Relaxed structures: In6TeSSe4

Sheets with different numbers of (001) layers were taken from layered In6TeSSe4, stacked as in the bulk. Indices refer to the conventional cell of the ordered crystal (Cm). Each sheet stands free in vacuum, and its atoms and in-plane lattice relaxed.

A sheet of In6TeSSe4 (Cm), 1 layer, relaxed in PBE+D3(BJ) (GPAW):
12
Lattice="6.1191 -0.0312 0 -1.3532 3.8693 0 0 0 24.6694" pbc="T T F"
Se 1.675 2.757 6.134
In 1.382 0.483 7.538
In 3.523 3.403 7.981
S 3.257 1.139 9.212
Se 0.167 2.23 10.444
In 4.638 3.793 11.845
In 2.051 2.888 12.234
Se 1.754 0.613 13.639
Te 4.751 1.661 15.068
In 2.998 3.22 16.669
In 0.421 2.318 17.235
Se 0.05 0.018 18.575

A sheet of In6TeSSe4 (Cm), 2 layers, relaxed in PBE+D3(BJ) (GPAW):
24
Lattice="6.181 -0.0191 0 -1.3591 3.8863 0 0 0 37.4602" pbc="T T F"
Se 1.714 2.78 5.968
In 1.425 0.498 7.37
In 3.598 3.439 7.777
S 3.338 1.167 9.01
Se 0.214 2.256 10.217
In 4.753 3.843 11.629
In 2.143 2.93 11.956
Se 1.862 0.651 13.372
Te 4.868 1.703 14.733
In 3.141 3.279 16.359
In 0.565 2.378 16.779
Se 0.224 0.078 18.145
Se 3.251 1.137 19.356
In 1.651 2.758 20.803
In 5.201 1.819 21.059
S 3.608 3.443 22.336
Se 1.821 0.637 23.527
In 0.181 2.244 24.942
In 3.755 1.313 25.254
Se 2.118 2.921 26.676
Te 0.311 0.109 28.042
In 4.74 1.658 29.642
In 2.142 0.749 30.174
Se 0.413 2.325 31.511
